Relaxed structures: Sn2BiSbTe5

The Sb and Bi atoms of Sn2BiSbTe5 were arranged in different patterns on the sites that they share. All patterns used one cell of 18 atoms with 4 of these sites, and the atoms and the lattice relaxed.

Sn2BiSbTe5 (P1), relaxed in r2SCAN (VASP):
18
Lattice="0.0255 -3.1102 7.0514 7.049 3.1034 0.0142 -7.1044 6.3786 7.1063" pbc="T T T"
Te 2.849 3.132 1.423
Te -1.378 3.1 2.851
Sb 5.6 3.21 3.046
Te 1.371 0.017 4.123
Bi 1.513 3.193 4.224
Te 4.316 3.051 5.594
Te -2.774 6.244 5.614
Te 0.008 3.158 7.027
Sn -0.049 0.066 7.218
Sn -0.089 6.362 7.252
Sn 2.626 3.236 8.432
Te -4.215 3.215 8.495
Sn -4.463 6.429 8.453
Te -1.393 6.286 9.937
Sb -1.464 3.293 10.118
Te 1.356 3.203 11.209
Bi -5.551 3.275 11.296
Te -0.007 6.343 14.113

Sn2BiSbTe5 (P1), relaxed in PBEsol (VASP):
18
Lattice="0.0437 -3.0753 6.9115 6.9088 3.0683 0.0325 -6.9313 6.277 6.933" pbc="T T T"
Te -1.397 3.1 2.839
Sb 5.55 3.117 2.945
Te 1.396 0.035 4.107
Bi 1.49 3.163 4.106
Te 4.227 2.888 5.528
Te -2.715 6.03 5.523
Te 6.911 -0.001 6.915
Te -0.031 3.141 6.909
Sn -0.05 0.072 7.053
Sn -0.083 6.282 7.08
Sn 2.648 3.192 8.235
Sn -4.294 6.334 8.229
Te 2.884 0.05 8.264
Te -4.058 3.192 8.259
Te -1.387 6.235 9.778
Sb -1.348 3.183 9.851
Bi -5.408 3.23 11.012
Te 1.407 3.17 11.046

Sn2BiSbTe5 (P1), P1 order with 67% unlike pairs, relaxed in PBEsol (VASP):
18
Lattice="0.022 -3.0772 6.9012 6.9129 3.0816 0.0157 -6.9311 6.2576 6.9337" pbc="T T T"
Te -1.393 3.066 2.844
Sb 5.603 3.116 2.901
Te 1.405 -0.012 4.138
Bi 1.518 3.154 4.058
Te 4.221 2.953 5.506
Te -2.814 5.999 5.541
Te 6.894 0.022 6.878
Te -0.041 3.141 6.877
Sn -0.064 0.062 7.033
Sn -0.157 6.286 7.026
Te 2.873 0.049 8.237
Sn 2.651 3.178 8.201
Sn -4.293 6.307 8.225
Te -4.156 3.179 8.312
Bi -1.33 3.174 9.815
Te -1.371 6.28 9.785
Sb -5.439 3.198 10.977
Te 1.471 3.198 11.071

Sn2BiSbTe5 (P1), P1 order with 33% unlike pairs, relaxed in r2SCAN (VASP):
18
Lattice="-0.0013 -3.1254 7.0425 7.0602 3.1156 -0.0142 -7.1084 6.3252 7.086" pbc="T T T"
Te 2.828 3.126 1.471
Te -1.32 3.096 2.858
Sb 5.643 3.161 3.054
Sb 1.517 3.186 4.101
Te 1.383 0.034 4.153
Te 4.274 3.054 5.559
Te -2.811 6.254 5.653
Te 0.01 3.146 6.999
Sn -0.112 0.039 7.156
Sn -0.167 6.322 7.157
Sn 2.616 3.193 8.396
Sn -4.476 6.334 8.404
Te -4.234 3.169 8.477
Te -1.397 6.323 9.887
Bi -1.456 3.196 10.033
Te 1.443 3.117 11.21
Bi -5.606 3.219 11.248
Te -0.036 6.303 14.059

Sn2BiSbTe5 (P1), P1 order with 33% unlike pairs, relaxed in PBEsol (VASP):
18
Lattice="0.0213 -3.087 6.9126 6.9174 3.086 0.0127 -6.9264 6.2392 6.9288" pbc="T T T"
Te 2.791 3.114 1.396
Te -1.366 3.069 2.862
Sb 5.595 3.109 2.922
Sb 1.524 3.123 4.042
Te 1.384 0.05 4.136
Te 1.473 6.182 4.167
Te 4.164 2.939 5.486
Te -2.748 6.233 5.556
Te 6.872 0.005 6.905
Te -0.018 3.128 6.861
Sn -0.09 0.038 7.04
Sn -0.11 6.24 7.039
Te -4.095 3.147 8.249
Sn 2.661 3.147 8.214
Sn -4.301 6.247 8.213
Bi -1.301 3.129 9.796
Te -1.395 6.261 9.758
Bi -5.426 3.15 10.991
